Crystal record: Ta4NiPd5 (Cmmm)

This crystal was modelled from Ta2Pd3 (I4/mmm) by replacing 16.7% of the Pd by Pt in an ordered pattern, then replacing Pt by Ni.

How was it computed?
r2SCAN: meta-GGA DFT, gave the structure
HSE12: hybrid DFT, relaxed for itself
PBEsol: plane-wave DFT, relaxed for itself
PET-OMat-S: machine-learned potential, relaxed for itself

Computing times, on virtual CPUs of a shared AMD EPYC server
Method | k-points | One run
r2SCAN | 7×8×7 | 95 s on 1 CPU
PBEsol | 7×8×7 | 66 s on 1 CPU
r2SCAN+rVV10 | 7×8×7 | 83 s on 1 CPU
HSE12 | 7×8×7 | 84 s on 12 CPUs
PET-OMat-S | n/a | under 1 s on 1 CPU
One run is the wall time to compute the 10-atom cell from scratch, at fixed geometry with those k-points, plus any analysis of its bands, orbitals and charges, which differs between methods.

The properties listed below are for a state with no moment on Ni. HSE12 tends to make a metal's bands too wide and its moments too large, so a GGA is often nearer to measurement. HSE12 is a refit of the screened hybrid HSE06, with more exact exchange. The density of states is a broadened average over interpolated bands, and can be 20% or more from the value at the Fermi level itself.

Where are the atoms?
The crystal is orthorhombic (Cmmm). Its primitive cell in POSCAR format:
Ta4NiPd5
1.0
2.8065 2.8065 0
2.8071 -2.8071 0
-1.4032 -1.4032 -9.8268
Ni Pd Ta
1 5 4
Direct
0 0 0
0.5 0.5 0
0.8021 0 0.6041
0.3025 0.5 0.605
0.6975 0.5 0.395
0.1979 0 0.3959
0.5984 0 0.1968
0.0984 0.5 0.1968
0.9016 0.5 0.8032
0.4016 0 0.8032

What does the calculation predict?
Property | r2SCAN | HSE12 | PBEsol | PET-OMat-S
Formation energy (eV/atom) | −0.274 | n/a | −0.305 | −0.301
Volume per atom (Å³) | 15.48 | 15.43 | 15.20 | 15.75
Bulk modulus (GPa) | n/a | n/a | 216 | 182
Density of states at E_F (states/eV per atom) | 0.65 | 0.43 | 0.68 | n/a
Shear modulus (GPa) | n/a | n/a | 79 | 66
Debye temperature from elasticity (K) | n/a | n/a | 316 | 291
Highest phonon at Γ (cm⁻¹) | 203 | n/a | 205 | 196

It has no band gap in r2SCAN, and the states at the Fermi level are mainly Ta d and Pd d. It has none in HSE12 either.

What is known of its stability?
At 0 K, r2SCAN finds no imaginary vibration at the zone centre.